Relaxed structures: LaScPt2Ge2

Films of LaScPt2Ge2 with (10-10) faces were cut to different thicknesses. Each has the bulk's composition, and bare surfaces. Indices refer to the conventional cell of the ordered crystal (P-3m1). The in-plane lattice was held at the bulk's, and all atoms relaxed.

LaScPt2Ge2 (P-3m1), relaxed in PBEsol (VASP):
{"group": "P-3m1", "cell": {"a": 4.363, "c": 7.046}, "sites": [["Ge", "2d", "1/3", "2/3", 0.7098], ["La", "1a", 0, 0, 0], ["Pt", "2d", "1/3", "2/3", 0.3084], ["Sc", "1b", 0, 0, 0.5]]}

The (10-10) surface of LaScPt2Ge2 (P-3m1), 3.8 Å film, relaxed in PBEsol (VASP):
6
Lattice="4.3629 0 0 0 7.046 0 0 0 15.5189" pbc="T T F"
Ge 0 4.829 6.32
Pt 0 2.245 6.754
La 2.181 0 7.759
Sc 2.181 3.523 7.759
Pt 0 4.801 8.765
Ge 0 2.217 9.199

The (10-10) surface of LaScPt2Ge2 (P-3m1), 7.6 Å film, relaxed in PBEsol (VASP):
12
Lattice="4.3629 0 0 0 7.046 0 0 0 19.2972" pbc="T T F"
Ge 0 4.946 6.511
Pt 0 2.376 6.664
La 2.181 7.001 7.622
Sc 2.181 3.541 7.692
Ge 0 1.938 9.052
Pt 0 4.889 9.078
Pt 2.181 2.157 10.219
Ge 2.181 5.108 10.245
Sc 0 3.505 11.606
La 0 0.045 11.675
Pt 2.181 4.67 12.634
Ge 2.181 2.1 12.786

The (10-10) surface of LaScPt2Ge2 (P-3m1), 11.3 Å film, relaxed in PBEsol (VASP):
18
Lattice="4.3629 0 0 0 7.046 0 0 0 23.0756" pbc="T T F"
Ge 0 4.962 6.461
Pt 0 2.455 6.66
Sc 2.181 3.58 7.738
La 2.181 6.998 7.73
Ge 0 1.923 9.037
Pt 0 4.986 9.031
Pt 2.181 2.212 10.24
Ge 2.181 4.988 10.309
La 0 0 11.538
Sc 0 3.523 11.538
Ge 2.181 2.058 12.766
Pt 2.181 4.834 12.836
Pt 0 2.06 14.045
Ge 0 5.123 14.039
La 2.181 0.048 15.345
Sc 2.181 3.466 15.337
Pt 0 4.591 16.416
Ge 0 2.084 16.615

The (10-10) surface of LaScPt2Ge2 (P-3m1), 15.1 Å film, relaxed in PBEsol (VASP):
24
Lattice="4.3629 0 0 0 7.046 0 0 0 26.8539" pbc="T T F"
Ge 0 5.002 6.46
Pt 0 2.504 6.707
La 2.181 7.045 7.686
Sc 2.181 3.622 7.774
Pt 0 5.061 9.039
Ge 0 1.877 9.065
Pt 2.181 2.238 10.251
Ge 2.181 5.012 10.295
Sc 0 3.55 11.504
La 0 7.031 11.607
Ge 2.181 2.054 12.771
Pt 2.181 4.862 12.818
Pt 0 2.184 14.036
Ge 0 4.992 14.083
La 2.181 0.015 15.247
Sc 2.181 3.496 15.35
Ge 0 2.035 16.559
Pt 0 4.808 16.603
Pt 2.181 1.985 17.815
Ge 2.181 5.169 17.789
Sc 0 3.424 19.08
La 0 0.001 19.168
Pt 2.181 4.542 20.146
Ge 2.181 2.044 20.394
